Computed properties of Hg2BeTe3 (I4/mmm)

Hg2BeTe3 was modelled from Hg2ZnTe3 (I4/mmm; itself made from HgTe by substitution) by replacing Zn by Be.

Method
Our DFT code relaxed the cell in r2SCAN, with our DFT code's soft PAW datasets, plane waves to 500 eV, Gaussian smearing of 0.1 eV. A copy was also relaxed with the hybrid HSE06 (our DFT code) and PBEsol (our DFT code).

Computing times, on virtual CPUs of a shared AMD EPYC server
Method | k-points | One run
r2SCAN (our DFT code) | 9×9×9 | 54 s on 1 CPU
PBEsol (our DFT code) | 9×9×9 | 42 s on 1 CPU
OFR2 (VASP) | 9×9×9 | not given
HSE06 (our DFT code) | 7×7×7 | 30 s on 8 CPUs
HSEsol (our DFT code) | 7×7×7 | 31 s on 8 CPUs
One run is the wall time to compute the 6-atom cell from scratch, at fixed geometry with those k-points, plus any analysis of its bands, orbitals and charges, which differs between methods.

A machine-learned potential finds that this structure, once disturbed, distorts and gains at least 301 meV per atom. HSE06 tends to make a metal's bands too wide and its moments too large, so a GGA is often nearer to measurement. The density of states is a broadened average over interpolated bands, and can be 20% or more from the value at the Fermi level itself.

Properties
Property | r2SCAN | HSE06 | PBEsol
Formation energy (eV/atom) | 0.075 | 0.069 | 0.059
Volume per atom (Å³) | 25.75 | 25.44 | 24.64
Bulk modulus (GPa) | n/a | n/a | 60
Density of states at E_F (states/eV per atom) | 0.47 | 0.40 | 0.47
Shear modulus (GPa) | n/a | n/a | 22
Debye temperature from elasticity (K) | n/a | n/a | 181

It has no band gap in r2SCAN, and the states at the Fermi level are mainly Te p. It has none in HSE06 or HSEsol either. The machine-learned potential MACE-MPA-0 disagrees on the bulk modulus, giving 31 GPa.

Stability
At 0 K, PBEsol finds it unstable, with imaginary vibration at the zone centre (down to 266i cm⁻¹). In r2SCAN it is unstable against its elements.

Structure
data_Hg2BeTe3
_symmetry_space_group_name_H-M 'I4/mmm'
_symmetry_Int_Tables_number 139
_cell_length_a 4.188
_cell_length_b 4.188
_cell_length_c 17.621
_cell_angle_alpha 90
_cell_angle_beta 90
_cell_angle_gamma 90
loop_
_atom_site_label
_atom_site_fract_x
_atom_site_fract_y
_atom_site_fract_z
Be1 0 0 0
Te1 0 0 0.1522
Te2 0 0 0.5
Hg1 0 0 0.3326